Relaxed structures: CrSn2O6

A uniaxial stress strained CrSn2O6 along [110]. Positive strain is tensile. The atoms and the rest of the lattice relaxed, so that the only stress is the imposed one.

CrSn2O6 (P42/mnm), spin-polarized, relaxed in LAK (VASP):
{"group": "P4_2/mnm", "cell": {"a": 4.662, "c": 9.432}, "sites": [["Cr", "2a", 0, 0, 0], ["O", "4f", 0.2081, 0.7919, 0.5], ["O", "8j", 0.1899, 0.8101, 0.159], ["Sn", "4e", 0, 0, 0.3327]]}

CrSn2O6 (P42/mnm), -0.8% uniaxial strain along [110], spin-polarized, relaxed in r2SCAN (VASP):
{"group": "Cmmm", "cell": {"a": 6.514, "b": 6.562, "c": 9.422}, "sites": [["Cr", "2a", 0, 0, 0], ["Cr", "2c", 0, 0.5, 0.5], ["O", "4g", 0.2091, 0.5, 0], ["O", "4j", 0, 0.2096, 0.5], ["O", "8n", 0, 0.1896, 0.1582], ["O", "8o", 0.1894, 0.5, 0.3417], ["Sn", "4k", 0, 0, 0.3328], ["Sn", "4l", 0, 0.5, 0.1671]]}

CrSn2O6 (P42/mnm), -0.8% uniaxial strain along [110], spin-polarized, relaxed in PBEsol (VASP):
{"group": "Cmmm", "cell": {"a": 6.516, "b": 6.563, "c": 9.412}, "sites": [["Cr", "2a", 0, 0, 0], ["Cr", "2c", 0, 0.5, 0.5], ["O", "4g", 0.2099, 0.5, 0], ["O", "4j", 0, 0.2103, 0.5], ["O", "8n", 0, 0.1881, 0.1568], ["O", "8o", 0.188, 0.5, 0.3431], ["Sn", "4k", 0, 0, 0.3334], ["Sn", "4l", 0, 0.5, 0.1666]]}

CrSn2O6 (P42/mnm), -1.6% uniaxial strain along [110], spin-polarized, relaxed in r2SCAN (VASP):
{"group": "Cmmm", "cell": {"a": 6.462, "b": 6.558, "c": 9.454}, "sites": [["Cr", "2a", 0, 0, 0], ["Cr", "2c", 0, 0.5, 0.5], ["O", "4g", 0.2088, 0.5, 0], ["O", "4j", 0, 0.2098, 0.5], ["O", "8n", 0, 0.1895, 0.1583], ["O", "8o", 0.1891, 0.5, 0.3417], ["Sn", "4k", 0, 0, 0.3328], ["Sn", "4l", 0, 0.5, 0.1671]]}

CrSn2O6 (P42/mnm), -1.6% uniaxial strain along [110], spin-polarized, relaxed in PBEsol (VASP):
{"group": "Cmmm", "cell": {"a": 6.463, "b": 6.557, "c": 9.445}, "sites": [["Cr", "2a", 0, 0, 0], ["Cr", "2c", 0, 0.5, 0.5], ["O", "4g", 0.2097, 0.5, 0], ["O", "4j", 0, 0.2105, 0.5], ["O", "8n", 0, 0.1881, 0.1568], ["O", "8o", 0.1877, 0.5, 0.3429], ["Sn", "4k", 0, 0, 0.3335], ["Sn", "4l", 0, 0.5, 0.1665]]}

CrSn2O6 (P42/mnm), -2.4% uniaxial strain along [110], spin-polarized, relaxed in r2SCAN (VASP):
{"group": "Cmmm", "cell": {"a": 6.409, "b": 6.553, "c": 9.488}, "sites": [["Cr", "2a", 0, 0, 0], ["Cr", "2c", 0, 0.5, 0.5], ["O", "4g", 0.2084, 0.5, 0], ["O", "4j", 0, 0.21, 0.5], ["O", "8n", 0, 0.1895, 0.1584], ["O", "8o", 0.1887, 0.5, 0.3416], ["Sn", "4k", 0, 0, 0.3328], ["Sn", "4l", 0, 0.5, 0.167]]}

CrSn2O6 (P42/mnm), -2.4% uniaxial strain along [110], spin-polarized, relaxed in PBEsol (VASP):
{"group": "Cmmm", "cell": {"a": 6.41, "b": 6.552, "c": 9.48}, "sites": [["Cr", "2a", 0, 0, 0], ["Cr", "2c", 0, 0.5, 0.5], ["O", "4g", 0.2093, 0.5, 0], ["O", "4j", 0, 0.2107, 0.5], ["O", "8n", 0, 0.188, 0.1569], ["O", "8o", 0.1874, 0.5, 0.3428], ["Sn", "4k", 0, 0, 0.3335], ["Sn", "4l", 0, 0.5, 0.1665]]}

CrSn2O6 (P42/mnm), -2.4% uniaxial strain along [110], spin-polarized, relaxed in LAK (VASP):
{"group": "Cmmm", "cell": {"a": 6.435, "b": 6.582, "c": 9.525}, "sites": [["Cr", "2a", 0, 0, 0], ["Cr", "2c", 0, 0.5, 0.5], ["O", "4g", 0.2073, 0.5, 0], ["O", "4j", 0, 0.2089, 0.5], ["O", "8n", 0, 0.1899, 0.1591], ["O", "8o", 0.1893, 0.5, 0.3408], ["Sn", "4k", 0, 0, 0.3326], ["Sn", "4l", 0, 0.5, 0.1671]]}

CrSn2O6 (P42/mnm), -2.4% uniaxial strain along [110], other dimensions held, spin-polarized, relaxed in r2SCAN (VASP):
{"group": "Cmmm", "cell": {"a": 6.409, "b": 6.567, "c": 9.391}, "sites": [["Cr", "2a", 0, 0, 0], ["Cr", "2c", 0, 0.5, 0.5], ["O", "4g", 0.2087, 0.5, 0], ["O", "4j", 0, 0.2103, 0.5], ["O", "8n", 0, 0.19, 0.1582], ["O", "8o", 0.1892, 0.5, 0.3417], ["Sn", "4k", 0, 0, 0.3328], ["Sn", "4l", 0, 0.5, 0.167]]}

CrSn2O6 (P42/mnm), -2.4% uniaxial strain along [110], other dimensions held, spin-polarized, relaxed in PBEsol (VASP):
{"group": "Cmmm", "cell": {"a": 6.41, "b": 6.568, "c": 9.381}, "sites": [["Cr", "2a", 0, 0, 0], ["Cr", "2c", 0, 0.5, 0.5], ["O", "4g", 0.2095, 0.5, 0], ["O", "4j", 0, 0.211, 0.5], ["O", "8n", 0, 0.1885, 0.1568], ["O", "8o", 0.1879, 0.5, 0.343], ["Sn", "4k", 0, 0, 0.3334], ["Sn", "4l", 0, 0.5, 0.1666]]}
